Crystal record: Pd2Ga2Ge (P-3m1)

Pd2Ga2Ge was modelled from Rh2Ga2Ge (P-3m1) by replacing Rh by Pd.

How was it computed?
We optimised the atoms and lattice with plane-wave r2SCAN, keeping the symmetry. For comparison we relaxed it with the hybrid HSE06.

Computing times, on virtual CPUs of a shared Intel Xeon server
Method | k-points | One run
r2SCAN | 11×11×8 | 91 s on 1 CPU
r2SCAN+D3(BJ)-ATM | 11×11×8 | 3.6 min on 2 CPUs
HSE06 | 9×9×7 | 69 s on 6 CPUs
HISS | 9×9×7 | 75 s on 6 CPUs
PBEsol+DMFT (w2dynamics) | 14×14×10 | not given
One run is the wall time to compute the 5-atom cell from scratch, at fixed geometry with those k-points, plus any analysis of its bands, orbitals and charges, which differs between methods. DMFT's k-points and times are for primitive cells, which can have fewer atoms, and one run covers its bands and all the iterations of its loop.

The plasma energy is the unscreened one, from the bands' slopes on the Fermi surface, which was sampled on a fine grid of its own, and not on the k-mesh. It is not the plasmon's energy, which is shifted by transitions between bands. Among metals that have been measured, Drude fits to optical data mostly come within 10% of such values for simple and noble metals. They are up to about 40% lower for transition metals and their compounds, and lower still for strongly correlated ones. The mean over directions is a root mean square, and can be far from the value in any one direction: here the values in the basal plane and along c differ by a factor of up to 1.6. The resistivity is only the part that phonons cause in a perfect, ordered crystal, by the Boltzmann equation with harmonic phonons and no thermal expansion. In tests, half of 74 compounds measured 1.1 to 2 times r2SCAN's value, or 1.2 to 2.1 times PBEsol's, in part from their defects. A quarter measured more, carbides often several times as much, and a few about a third less than was computed. The mean over directions is the inverse of the mean conductivity, and is near a polycrystal's value. HSE06 tends to make a metal's bands too wide and its moments too large, so a GGA is often nearer to measurement.

Where are the atoms?
data_Pd2Ga2Ge
_symmetry_space_group_name_H-M 'P-3m1'
_symmetry_Int_Tables_number 164
_cell_length_a 4.261
_cell_length_b 4.261
_cell_length_c 5.251
_cell_angle_alpha 90
_cell_angle_beta 90
_cell_angle_gamma 120
loop_
_atom_site_label
_atom_site_fract_x
_atom_site_fract_y
_atom_site_fract_z
Ga1 0.6667 0.3333 0.3624
Ge1 0 0 0
Pd1 0.3333 0.6667 0.1601

What is known of its stability?
At 0 K, r2SCAN finds no imaginary vibration in a supercell of 160 atoms.

What does the calculation predict?
Formation energy (eV/atom): r2SCAN gives −0.386, HSE06 gives −0.526
Volume per atom (Å³): r2SCAN gives 16.51, HSE06 gives 16.57
Resistivity from phonons at 300 K (mean over directions), in μΩ cm: r2SCAN gives 18.5
Drude plasma energy (mean over directions), in eV: r2SCAN gives 5.51

It has no band gap in r2SCAN. It has none in HSE06 or HISS either. Dynamical mean-field theory (PBEsol+DMFT in w2dynamics; U = 5.1 eV and J = 0.7 eV on Pd d) describes the paramagnet at 600 K. Such results depend on U and J. The paramagnet is a Fermi liquid. It has a mass enhancement of 1.0 and no large unscreened d moment.